Relaxed structures: Mg2SSe

Hydrostatic pressure was applied to Mg2SSe. The atoms and the lattice relaxed at each pressure.

Mg2SSe (P3m1), at 2 GPa, relaxed in PBE (VASP):
{"group": "P3m1", "cell": {"a": 4.102, "c": 6.587}, "sites": [["Mg", "1a", 0, 0, 0.51], ["Mg", "1c", "2/3", "1/3", 0.9848], ["S", "1a", 0, 0, 0.8802], ["Se", "1c", "2/3", "1/3", 0.3749]]}

Mg2SSe (P3m1), at 4 GPa, relaxed in PBE (VASP):
{"group": "P3m1", "cell": {"a": 4.062, "c": 6.502}, "sites": [["Mg", "1a", 0, 0, 0.5099], ["Mg", "1c", "2/3", "1/3", 0.9839], ["S", "1a", 0, 0, 0.8813], ["Se", "1c", "2/3", "1/3", 0.3749]]}

Mg2SSe (P3m1), at 6 GPa, relaxed in PBE (VASP):
{"group": "P3m1", "cell": {"a": 4.029, "c": 6.419}, "sites": [["Mg", "1a", 0, 0, 0.5097], ["Mg", "1c", "2/3", "1/3", 0.9827], ["S", "1a", 0, 0, 0.8825], ["Se", "1c", "2/3", "1/3", 0.3751]]}
